Computed properties of MgTi3Ni4 (R-3m)

MgTi3Ni4 was built from MgTi3Co4 (R-3m) by replacing Co by Fe, then replacing Fe by Ni.

Structure relaxed by r2SCAN in our DFT code. Also run on that structure: AM05 (VASP). Relaxed separately: PBEsol (our DFT code) and the machine-learned potential SevenNet-0.

Computing times, on virtual CPUs of a shared AMD EPYC server
Method | k-points | One run
r2SCAN (our DFT code) | 10×10×10 | 1.7 min on 1 CPU
PBEsol (our DFT code) | 10×10×10 | 49 s on 1 CPU
AM05 (VASP) | 10×10×10 | not given
rMS-RPBEl (VASP) | 10×10×10 | not given
r2SCAN (our DFT code, second run) | 10×10×10 | 59 s on 1 CPU
SevenNet-0 | n/a | under 1 s on 1 CPU
One run is the wall time to compute the 8-atom cell from scratch, at fixed geometry with those k-points, plus any analysis of its bands, orbitals and charges, which differs between methods.

The properties listed below are for a state with no moment on Ni. The density of states is a broadened average over interpolated bands, and can be 20% or more from the value at the Fermi level itself.

The crystal is trigonal (R-3m). Its primitive cell in extended XYZ format, in Å:
8
Lattice="2.1149 3.6631 0 -2.1149 3.6631 0 0 -2.4421 6.9601" pbc="T T T"
Mg 0 0 0
Ti 0 2.442 3.48
Ti 0 0 5.293
Ti 0 4.884 1.667
Ni 0 0 2.783
Ni 0 4.884 4.177
Ni 0 2.442 1.05
Ni 0 2.442 5.91

At 0 K, PBEsol finds no imaginary vibration at the zone centre, though SevenNet-0 finds it unstable, with imaginary vibration in a supercell of 32 atoms (down to 38i cm⁻¹).

Property | Method and value
Formation energy (eV/atom) | r2SCAN gives −0.333, PBEsol gives −0.350, SevenNet-0 gives −0.389
Volume per atom (Å³) | r2SCAN gives 13.48, PBEsol gives 13.28, SevenNet-0 gives 13.65
Bulk modulus (GPa) | r2SCAN gives 145, PBEsol gives 147, SevenNet-0 gives 139
Density of states at E_F (states/eV per atom) | r2SCAN gives 0.84, PBEsol gives 0.96, AM05 gives 0.99
Shear modulus (GPa) | r2SCAN gives 56, PBEsol gives 54, SevenNet-0 gives 26
Debye temperature from elasticity (K) | r2SCAN gives 421, PBEsol gives 415, SevenNet-0 gives 289

It has no band gap in r2SCAN, and the states at the Fermi level are mainly Ti d and Ni d.